Tetragonal CsHg4As3 from first principles

The starting structure is that of CsCd4As3 (P4/mmm), with Cd replaced by Hg.

Structure relaxed by PBE in the program VASP. Also run on that structure: LAK (VASP). Relaxed separately: the machine-learned potential PET-OMat-S.

Computing times, on virtual CPUs of a shared server
Method | k-points | One run
PBE (VASP) | 8×8×4 | 4.6 min on 1 CPU
LAK (VASP) | 8×8×4 | 9.8 min on 2 CPUs
PET-OMat-S | n/a | under 1 s on 1 CPU
One run is the wall time to compute the 8-atom cell from scratch, at fixed geometry with those k-points, plus any analysis of its bands, orbitals and charges, which differs between methods.

A machine-learned potential finds that this structure, once disturbed, distorts and gains at least 99 meV per atom. Relaxed with PBE (GPAW) in place of PBE (VASP), this cell has proportions that differ by 5%, so its geometry is uncertain. The density of states is a broadened average over interpolated bands, and can be 20% or more from the value at the Fermi level itself.

The crystal is tetragonal, P4/mmm (No. 123), with a = 4.869 Å, c = 9.876 Å. Its sites are As 2h (1/2, 1/2, 0.304), 1a (0, 0, 0); Cs 1b (0, 0, 1/2); Hg 4i (0, 1/2, 0.166).

Formation energy (eV/atom): PBE gives 0.007, PET-OMat-S gives 0.015
Volume per atom (Å³): PBE gives 29.27, PET-OMat-S gives 29.49
Bulk modulus (GPa): PET-OMat-S gives 22
Density of states at E_F (states/eV per atom): PBE gives 0.37, LAK gives 0.30

It has no band gap in PBE. Local-orbital PBEsol in the program SIESTA disagrees on the volume per atom, giving 25.12 Å³.

At 0 K, PET-OMat-S finds it unstable, with imaginary vibration in a supercell of 32 atoms (down to 32i cm⁻¹).